Relaxed structures: Sc2Ag2SnS6

One point defect at a time was put into Sc2Ag2SnS6: Ag-on-Sc antisite; S-on-Ag antisite. The perfect cell has 33 atoms. Its lattice was held, and the atoms relaxed.

Sc2Ag2SnS6 (C2/m), relaxed in PBEsol:
{"group": "C2/m", "cell": {"a": 6.388, "b": 11.151, "c": 6.497, "beta": 106.7}, "sites": [["Ag", "4g", 0, 0.1634, 0], ["S", "4i", 0.2373, 0.5, 0.7311], ["S", "8j", 0.2332, 0.1671, 0.7333], ["Sc", "4h", 0, 0.3326, 0.5], ["Sn", "2c", 0, 0, 0.5]]}

A neutral Ag-on-Sc antisite in Sc2Ag2SnS6 (C2/m), 33-atom cell, relaxed in r2SCAN:
33
Lattice="1.947 -5.6129 6.4296 1.947 5.6129 6.4296 -7.7115 0 6.7767" pbc="T T T"
Sn -0.63 -0.024 3.333
S 0.485 1.895 4.693
S 0.39 -1.862 4.762
S -2.711 0.029 4.785
Ag 1.871 3.869 6.4
Ag -1.272 -1.904 6.545
Ag -1.272 1.727 6.545
S 0.264 -3.749 8.284
S -2.935 -1.862 8.329
S 0.166 0.029 8.305
S 0.194 3.748 8.316
S -3.03 1.895 8.398
S -6.31 -0.006 8.567
Sc 1.327 -1.839 9.706
Sc 1.309 1.901 9.734
Sc -1.907 -3.712 9.786
Sn -1.915 -0.024 9.758
Sc -1.925 3.774 9.814
Ag -5.128 -1.852 9.934
Sc -5.128 1.881 9.934
S 2.469 0.027 11.103
S -0.792 -1.865 11.204
S -0.862 1.863 11.236
S -4.049 -3.707 11.342
S -3.946 -0.006 11.301
S -4.034 3.784 11.343
Ag -2.716 1.603 12.989
Ag -2.469 -1.744 13.12
Ag -5.593 -4.009 13.308
S -1.12 0.027 14.846
S -4.276 -1.829 14.954
S -4.26 1.906 14.955
Sn -3.181 0.04 16.363

A neutral Ag-on-Sc antisite in Sc2Ag2SnS6 (C2/m), 33-atom cell, relaxed in PBEsol:
33
Lattice="1.7305 -5.5755 6.1226 1.7305 5.5755 6.1226 -7.8308 0 6.749" pbc="T T T"
Sn -0.705 -0.047 3.218
S 0.44 1.866 4.562
S 0.323 -1.897 4.654
S -2.755 -0.001 4.737
Ag 1.652 3.771 6.068
Ag -1.457 -1.908 6.331
Ag -1.457 1.798 6.331
S -0.071 -3.727 7.92
S -0.159 -0.001 7.926
S -0.15 3.705 7.917
S -3.236 -1.897 8.009
S -3.353 1.866 8.101
S -6.549 -0.024 8.371
Sc 1.027 -1.849 9.319
Sc 0.989 1.887 9.305
Sn -2.208 -0.047 9.444
Sc -2.172 -3.688 9.48
Sc -2.21 3.727 9.466
Ag -5.372 -1.84 9.706
Sc -5.372 1.882 9.706
S 2.168 0.036 10.662
S -1.033 -1.87 10.868
S -1.112 1.848 10.865
S -4.195 -0.024 11.041
S -4.26 -3.641 11.081
S -4.234 3.758 11.074
Ag -3.038 1.742 12.571
Ag -2.835 -1.805 12.717
Ag -5.975 -3.833 12.963
S -1.621 0.036 14.246
S -4.78 -1.817 14.461
S -4.753 1.934 14.453
Sn -3.642 0.061 15.828

A neutral S-on-Ag antisite in Sc2Ag2SnS6 (C2/m), 33-atom cell, relaxed in r2SCAN:
33
Lattice="1.947 -5.6129 6.4296 1.947 5.6129 6.4296 -7.7115 0 6.7767" pbc="T T T"
Sn -0.63 0.003 3.283
S 0.538 -1.873 4.641
S 0.49 1.83 4.709
S -2.681 -0.024 4.776
Ag 1.902 4.105 6.376
Ag -1.3 1.862 6.538
Ag -1.13 -1.584 6.559
S 0.214 -3.792 8.27
S 0.269 3.69 8.312
S -2.823 -1.796 8.43
S 0.201 -0.001 8.356
S -2.981 1.833 8.432
S -6.334 0.039 8.501
Sc -5.115 -1.894 9.711
Sc 1.314 -1.927 9.701
Sc -1.902 -3.784 9.788
Sc -1.88 3.713 9.792
Sn -1.849 0.034 9.914
Sc -5.1 1.774 9.938
Sc 1.201 1.87 9.897
S 2.499 -0.06 11.058
S -4.1 -3.792 11.165
S -0.775 -1.949 11.258
S -3.99 -0.124 11.256
S -0.828 1.886 11.31
S -4.018 3.699 11.299
Ag -5.738 -3.767 13.145
Ag -2.586 -1.522 13.058
S -3.252 2.553 13.901
S -1.088 -0.068 14.813
S -4.287 -2.033 14.929
S -4.565 1.402 14.889
Sn -3.113 -0.169 16.31

A neutral S-on-Ag antisite in Sc2Ag2SnS6 (C2/m), 33-atom cell, relaxed in PBEsol (doubtful: this method may have relaxed the cell to another structure than the given one):
33
Lattice="1.7305 -5.5755 6.1226 1.7305 5.5755 6.1226 -7.8308 0 6.749" pbc="T T T"
Sn -0.72 -0.043 3.226
S 0.4 1.887 4.523
S 0.392 -1.921 4.601
S -2.735 -0.106 4.806
Ag 1.583 3.955 6.024
Ag -1.567 1.918 6.247
Ag -1.339 -1.793 6.525
S -0.145 -3.785 7.897
S -0.13 0.073 7.891
S -0.128 3.683 7.913
S -3.387 1.88 8.075
S -3.41 -2.002 8.172
S -6.526 -0.167 8.402
Sc 0.976 -1.862 9.188
Sc 0.843 1.874 9.392
Sc -2.234 3.675 9.465
Sc -2.134 -3.86 9.573
Sn -2.184 0.146 9.568
Sc -5.449 1.853 9.604
Sc -5.319 -1.822 10.002
S 2.182 0.032 10.485
S -1.044 -1.906 10.788
S -1.051 1.932 10.944
S -4.323 3.718 10.996
S -4.205 -3.802 11.09
S -4.29 0.12 11.129
Ag -2.956 -1.677 12.538
Ag -6.037 -4 12.893
S -3.08 2.369 13.178
S -1.495 -0.063 14.2
S -4.857 -1.922 14.305
S -4.62 1.859 14.408
Sn -3.566 -0.112 15.678
